Crystal record: CeCdCuO4 (I4mm)

The starting structure is that of Nd2CuO4 (I4/mmm), with Nd replaced by equal parts of Cd and Ce in one ordered arrangement.

How was it computed?
We optimised the atoms and lattice with plane-wave r2SCAN in VASP, keeping the symmetry. For comparison we relaxed it with PBEsol (VASP) and the machine-learned potential SevenNet-0.

Computing times, on virtual CPUs of a shared Intel Xeon server
Method | k-points | One run
r2SCAN (VASP) | 9×9×9 | not given
r2SCAN (GPAW) | 9×9×9 | 10 min on 8 CPUs
PBEsol (VASP) | 9×9×9 | not given
LAK (VASP) | 9×9×9 | not given
SevenNet-0 | n/a | under 1 s on 1 CPU
One run is the wall time to compute the 7-atom cell from scratch, at fixed geometry with those k-points, plus any analysis of its bands, orbitals and charges, which differs between methods.

A machine-learned potential finds that this structure, once disturbed, distorts and gains at least 9 meV per atom. The density of states is a broadened average over interpolated bands, and can be 20% or more from the value at the Fermi level itself. The k-mesh alone can make changes of about 3% in the density of states, so its trend here is hardly resolved.

Where are the atoms?
{"space_group": "I4mm (No. 107)", "abc_angstrom": [3.875, 3.875, 11.687], "angles": [90, 90, 90], "sites": [["O", "4b", 0, 0.5, 0.255], ["O", "4b", 0, 0.5, 0.4951], ["Cu", "2a", 0, 0, 0.0055], ["Cd", "2a", 0, 0, 0.645], ["Ce", "2a", 0, 0, 0.3492]]}

What is known of its stability?
At 0 K, SevenNet-0 finds almost no stiffness against one strain.

What does the calculation predict?
Property | r2SCAN | PBEsol | SevenNet-0
Formation energy (eV/atom) | −2.041 | −1.855 | −1.822
Volume per atom (Å³) | 12.53 | 12.35 | 12.85
Density of states at E_F (states/eV per atom) | 0.12 | 0.16 | n/a

It has no band gap in r2SCAN, and the states at the Fermi level are mainly Cu d and O p.